Relaxed structures: MnPtNi2

One point defect at a time was put into MnPtNi2: Mn-on-Pt antisite; O interstitial. The perfect cell has 32 atoms. Its lattice was held, and the atoms relaxed.

MnPtNi2 (P4/mmm), spin-polarized, relaxed in r2SCAN (VASP):
{"group": "P4/mmm", "cell": {"a": 3.698, "c": 3.681}, "sites": [["Mn", "1a", 0, 0, 0], ["Ni", "2e", 0, 0.5, 0.5], ["Pt", "1c", 0.5, 0.5, 0]]}

A neutral Mn-on-Pt antisite in MnPtNi2 (P4/mmm), 32-atom cell, spin-polarized, relaxed in r2SCAN (VASP):
{"group": "I4/mmm", "cell": {"a": 7.395, "c": 14.723}, "sites": [["Mn", "2b", 0, 0, 0.5], ["Mn", "8f", 0.25, 0.25, 0.25], ["Mn", "8h", 0.2465, 0.2465, 0], ["Ni", "16n", 0, 0.2478, 0.3775], ["Ni", "16n", 0, 0.2501, 0.126], ["Pt", "2a", 0, 0, 0], ["Pt", "4c", 0, 0.5, 0], ["Pt", "4d", 0, 0.5, 0.25], ["Pt", "4e", 0, 0, 0.2523]]}

A neutral Mn-on-Pt antisite in MnPtNi2 (P4/mmm), 32-atom cell, spin-polarized, relaxed in PBEsol (VASP):
{"group": "I4/mmm", "cell": {"a": 7.298, "c": 14.564}, "sites": [["Mn", "2a", 0, 0, 0], ["Mn", "8f", 0.25, 0.25, 0.25], ["Mn", "8h", 0.2473, 0.2473, 0.5], ["Ni", "16n", 0, 0.2477, 0.1219], ["Ni", "16n", 0, 0.25, 0.3746], ["Pt", "2b", 0, 0, 0.5], ["Pt", "4c", 0, 0.5, 0], ["Pt", "4d", 0, 0.5, 0.25], ["Pt", "4e", 0, 0, 0.2479]]}

A neutral O interstitial in MnPtNi2 (P4/mmm), 32-atom cell, spin-polarized, relaxed in r2SCAN (VASP):
{"group": "I4/mmm", "cell": {"a": 7.395, "c": 14.723}, "sites": [["Mn", "4e", 0, 0, 0.1257], ["Mn", "4e", 0, 0, 0.3638], ["Mn", "8g", 0, 0.5, 0.127], ["Ni", "8i", 0, 0.2486, 0], ["Ni", "8j", 0, 0.2681, 0.5], ["Ni", "16n", 0, 0.2524, 0.2498], ["O", "2b", 0, 0, 0.5], ["Pt", "16m", 0.2485, 0.2485, 0.1257]]}

A neutral O interstitial in MnPtNi2 (P4/mmm), 32-atom cell, spin-polarized, relaxed in PBEsol (VASP):
{"group": "I4/mmm", "cell": {"a": 7.298, "c": 14.564}, "sites": [["Mn", "4e", 0, 0, 0.1324], ["Mn", "4e", 0, 0, 0.3746], ["Mn", "8g", 0, 0.5, 0.127], ["Ni", "8i", 0, 0.2699, 0], ["Ni", "8j", 0, 0.2469, 0.5], ["Ni", "16n", 0, 0.2506, 0.2498], ["O", "2a", 0, 0, 0], ["Pt", "16m", 0.2484, 0.2484, 0.3741]]}
